Sn2GeSi5 (Cm)

The starting structure is that of GeSi7 (P-43m), with 2/7 of the Si replaced by Sn in one ordered arrangement.

Structure relaxed by PBEsol in the program VASP. Relaxed separately: the machine-learned potential PET-OMAD-S.

Computing times, on virtual CPUs of a shared server
Method | k-points | One run
PBEsol (VASP) | 5×5×5 | not given
r2SCAN (GPAW) | 5×5×5 | 2.6 min on 4 CPUs
PET-OMAD-S | n/a | under 1 s on 1 CPU
One run is the wall time to compute the 8-atom cell from scratch, at fixed geometry with those k-points, plus any analysis of its bands, orbitals and charges, which differs between methods.

The crystal is monoclinic (Cm). Its primitive cell in extended XYZ format, in Å:
8
Lattice="4.0358 -4.0653 0.0077 4.0358 4.0653 0.0077 0.0108 0 5.7383" pbc="T T T"
Si 4.04 -2.103 1.52
Si 2.018 1.935 2.812
Si 2.018 -1.935 2.812
Si 4.04 2.103 1.52
Si 1.96 0 4.225
Ge 0.085 0 0.072
Sn 3.95 0 0.075
Sn 6.135 0 4.223

Property | Method and value
Formation energy (eV/atom) | PBEsol gives 0.115, PET-OMAD-S gives 0.108
Bulk modulus (GPa) | PBEsol gives 72, PET-OMAD-S gives 68
Shear modulus (GPa) | PBEsol gives 44, PET-OMAD-S gives 34

The tight-binding model GFN1-xTB disagrees on the bulk modulus, giving 48 GPa.

At 0 K, PBEsol finds no imaginary vibration at the zone centre. In PBEsol it is unstable against its elements.